Relaxed structures: V2MnRu3

Films of V2MnRu3 with (101) faces were cut to different thicknesses. Each has the bulk's composition, and bare surfaces. Indices refer to the conventional cell of the ordered crystal (P4/mmm). On the cubic axes of the simpler crystal in which V and Mn aren't told apart, (101) is of the type {310}. The in-plane lattice was held at the bulk's, and all atoms relaxed.

V2MnRu3 (P4/mmm), spin-polarized, not the ground state, relaxed in r2SCAN:
{"group": "P4/mmm", "cell": {"a": 3.005, "c": 9.026}, "sites": [["Mn", "1a", 0, 0, 0], ["Ru", "1d", 0.5, 0.5, 0.5], ["Ru", "2h", 0.5, 0.5, 0.1801], ["V", "2g", 0, 0, 0.3289]]}

The (101) surface of V2MnRu3 (P4/mmm), 5.7 Å film, spin-polarized, not the ground state, relaxed in r2SCAN:
12
Lattice="9.5131 0 0 0 3.005 0 0 0 17.6857" pbc="T T F"
V 5.602 0 6.646
Ru 1.218 1.503 6.694
Mn 8.556 0 7.258
Ru 3.864 1.503 7.458
V 1.815 0 8.348
Ru 6.654 1.503 8.355
V 4.77 0 9.338
Ru 9.444 1.503 9.331
Ru 2.721 1.503 10.228
Mn 7.542 0 10.428
V 0.983 0 11.039
Ru 5.367 1.503 10.992

The (101) surface of V2MnRu3 (P4/mmm), 5.7 Å film, spin-polarized, not the ground state, relaxed in PBEsol (doubtful):
12
Lattice="9.3284 0 0 0 2.988 0 0 0 17.6857" pbc="T T F"
Ru 0.919 1.494 6.688
V 5.628 0 6.818
Mn 8.254 0 7.215
Ru 3.851 1.494 7.535
V 1.871 0 8.157
Ru 6.541 1.494 8.457
Ru 9.244 1.494 9.229
V 4.586 0 9.529
Ru 2.606 1.494 10.151
Mn 7.531 0 10.47
V 0.829 0 10.868
Ru 5.538 1.494 10.997

The (101) surface of V2MnRu3 (P4/mmm), 8.5 Å film, spin-polarized, not the ground state, relaxed in r2SCAN:
18
Lattice="9.5131 0 0 0 3.005 0 0 0 20.5163" pbc="T T F"
V 5.594 0 6.555
Ru 1.228 1.503 6.699
Mn 8.55 0 7.279
Ru 3.847 1.503 7.5
V 1.812 0 8.344
Ru 6.602 1.503 8.327
V 4.744 0 9.302
Ru 0.017 1.503 9.331
Mn 7.561 0 10.258
Ru 2.804 1.503 10.258
V 0.865 0 11.215
Ru 5.592 1.503 11.185
V 3.797 0 12.173
Ru 8.52 1.503 12.189
Ru 1.762 1.503 13.016
Mn 6.573 0 13.237
Ru 4.381 1.503 13.817
V 0.015 0 13.961

The (101) surface of V2MnRu3 (P4/mmm), 8.5 Å film, spin-polarized, not the ground state, relaxed in PBEsol:
18
Lattice="9.3284 0 0 0 2.988 0 0 0 20.5163" pbc="T T F"
V 5.509 0 6.718
Ru 1.122 1.494 6.729
Mn 8.377 0 7.196
Ru 3.847 1.494 7.488
V 1.82 0 8.32
Ru 6.563 1.494 8.345
Ru 9.27 1.494 9.265
V 4.69 0 9.416
Mn 7.414 0 10.258
Ru 2.75 1.494 10.258
V 0.81 0 11.101
Ru 5.558 1.494 11.251
V 3.681 0 12.196
Ru 8.266 1.494 12.172
Ru 1.653 1.494 13.028
Mn 6.451 0 13.32
V 9.319 0 13.798
Ru 4.378 1.494 13.787

The (101) surface of V2MnRu3 (P4/mmm), 11.3 Å film, spin-polarized, not the ground state, relaxed in r2SCAN:
24
Lattice="9.5131 0 0 0 3.005 0 0 0 23.3468" pbc="T T F"
V 5.588 0 6.518
Ru 1.195 1.503 6.706
Mn 8.537 0 7.256
Ru 3.843 1.503 7.527
V 1.836 0 8.328
Ru 6.592 1.503 8.297
V 4.751 0 9.288
Ru 0.023 1.503 9.317
Mn 7.543 0 10.237
Ru 2.793 1.503 10.291
V 0.844 0 11.165
Ru 5.551 1.503 11.196
V 3.789 0 12.182
Ru 8.595 1.503 12.151
Mn 6.603 0 13.109
Ru 1.84 1.503 13.056
Ru 4.61 1.503 14.03
V 9.395 0 14.058
V 2.797 0 15.019
Ru 7.554 1.503 15.05
Ru 0.79 1.503 15.82
Mn 5.609 0 16.091
Ru 3.438 1.503 16.641
V 8.558 0 16.829
